Relaxed structures: In3AlAs4

In In3AlAs4, every As atom was replaced by N or Sb. Each began in the structure of In3AlAs4, and the atoms and the lattice relaxed within its symmetry.

In3AlN4 (Pmm2), relaxed in PBE (ABINIT):
{"group": "Pmm2", "cell": {"a": 3.437, "b": 6.941, "c": 4.884}, "sites": [["Al", "1b", 0, 0.5, 0.9963], ["In", "1a", 0, 0, 0.9979], ["In", "2h", 0.5, 0.2635, 0.4992], ["N", "1c", 0.5, 0, 0.2657], ["N", "1d", 0.5, 0.5, 0.1982], ["N", "2g", 0, 0.2738, 0.7718]]}
